Computed properties of Ni2Si3Ge (Pn-3m)

Ni2Si3Ge was modelled from CoSi2 (Fm-3m) by replacing 25% of the Si by Ge in an ordered pattern, then replacing Co by Ni.

VASP relaxed the cell in r2SCAN, with PBE PAW potentials (Si, Ni, Ge_d), a 500 eV cutoff, Gaussian smearing of 0.1 eV. A copy was also relaxed with PBEsol (VASP) and the machine-learned potential MACE-MPA-0.

Computing times, on virtual CPUs of a shared Intel Xeon server
Method | k-points | One run
r2SCAN (VASP) | 6×6×6 | not given
r2SCAN (GPAW) | 6×6×6 | 12 min on 4 CPUs
PBEsol (VASP) | 6×6×6 | not given
MS-PBEl (VASP) | 6×6×6 | not given
MACE-MPA-0 | n/a | under 1 s on 1 CPU
PBEsol+DMFT (w2dynamics) | 8×8×8 | not given
One run is the wall time to compute the 12-atom cell from scratch, at fixed geometry with those k-points, plus any analysis of its bands, orbitals and charges, which differs between methods. DMFT's k-points and times are for primitive cells, which can have fewer atoms, and one run covers its bands and all the iterations of its loop.

The properties listed below are for a state with no moment on Ni. The density of states is a broadened average over interpolated bands, and can be 20% or more from the value at the Fermi level itself.

The crystal is cubic (Pn-3m). Its primitive cell in fractional coordinates:
a, b, c = 5.466, 5.466, 5.466 Å; α, β, γ = 90°, 90°, 90°
Ge 0.75 0.75 0.75
Ge 0.25 0.25 0.25
Si 0.75 0.25 0.25
Si 0.25 0.75 0.25
Si 0.25 0.25 0.75
Si 0.25 0.75 0.75
Si 0.75 0.25 0.75
Si 0.75 0.75 0.25
Ni 0 0 0
Ni 0 0.5 0.5
Ni 0.5 0 0.5
Ni 0.5 0.5 0

At 0 K, MACE-MPA-0 finds no imaginary vibration at the zone centre.

Formation energy (eV/atom): r2SCAN gives −0.258, PBEsol gives −0.368, MACE-MPA-0 gives −0.275
Volume per atom (Å³): r2SCAN gives 13.61, PBEsol gives 13.62, MACE-MPA-0 gives 14.12
Bulk modulus (GPa): MACE-MPA-0 gives 141
Density of states within 0.4 eV of E_F (states/eV per atom): r2SCAN gives 0.25, PBEsol gives 0.27

It has no band gap in r2SCAN. Dynamical mean-field theory (PBEsol+DMFT in w2dynamics; U = 8.5 eV and J = 0.93 eV on Ni d) describes the paramagnet at 600 K. Such results depend on U and J. The paramagnet is a Fermi liquid. It has a mass enhancement of 1.1 and no large unscreened d moment.